Crystal record: SmTiFe5Co6 (Imm2)

The starting structure is Materials Project mp-1219060.

VASP relaxed the atoms and the lattice in PBE, with PBE PAW potentials (Ti_pv, Fe_pv, Co, Sm_3), a 520 eV cutoff, Gaussian smearing of 0.1 eV and 6×6×6 k-points along the computed cell's own vectors. The spins are collinear and spin–orbit coupling is left out, so no moment has an orbital part. An atom's moment is the part within a sphere round it, so the atoms' moments needn't add up to the cell's. In a test, such moments on V to Ni lay typically 0.2 to 0.4 μB from measured ordered moments. In a test, a search of spin orders like the one below ended with antiparallel spins for three in four known antiferromagnets, and with parallel ones for seven in eight ferromagnets.

Computing times, on virtual CPUs of a shared Intel Xeon server
Method | k-points | Work | Runs | Total CPU time
PBE (VASP) | 6×6×6 | 1 cell of 13 atoms, relaxed | 5 | 5.9 h
A total includes any relaxation, mostly from another method's geometry, and further runs for band edges, spin states, other properties or references, whose cells and meshes can differ.

The 4f electrons of Sm are frozen in the core, as in Sm³⁺, so no computed moment includes theirs. By Hund's rules the free ion has 0.71 μB, from spin and orbit together, and a crystal's field can lower that. The PBE formation energy is against the pure elements, each relaxed by the same method, and has no fitted corrections. In a test on known compounds, such values lay typically 0.05 eV per atom from measured enthalpies, and over 0.18 in one case of ten. It doesn't show whether the crystal is stable against other compounds.

The crystal is orthorhombic (Imm2). Its 13-atom cell in fractional coordinates:
a, b, c = 6.424, 6.424, 6.424 Å; α, β, γ = 137.37°, 97.15°, 98.04°
Ti 0.3755 0.3755 0
Fe 0.9974 0.9964 0.4994
Fe 0.9974 0.498 0.001
Fe 0.497 0.498 0.5006
Fe 0.497 0.9964 0.999
Fe 0.7668 0.2668 0.5
Co 0.2244 0.4975 0.7268
Co 0.7707 0.4975 0.2732
Co 0.2251 0.7251 0.5
Co 0.6413 0.0003 0.641
Co 0.3593 0.0003 0.359
Co 0.6507 0.6507 0
Sm 0.9973 0.9973 0

Spin moments in μB, without the 4f electrons of Sm, in the same order of atoms:
PBE: −0.66 2.13 2.13 2.13 2.13 2.40 1.38 1.38 1.25 1.59 1.59 1.22 −0.26

Net spin moment of the 13-atom cell, without the 4f electrons of Sm: PBE gives 17.80 μB
Formation energy: PBE gives −0.108 eV/atom
Volume: PBE gives 12.86 Å³ per atom

In PBE the state given has antiparallel spins that don't cancel, and no gap or one of under 0.1 eV. Its spins started with sizes of 3 μB on Fe and 2.5 μB on Co. The crystal was first relaxed from a start with parallel spins, and two other patterns of signs were then tried at that geometry. The first state is the one given. The nearest other had antiparallel spins that cancel, and lay 130 meV per atom of Co or Fe above it. An order that wasn't tried may lie lower. The relaxation kept the symmetry of the atoms and their starting spins. Any distortions of under 0.02 Å were then averaged out.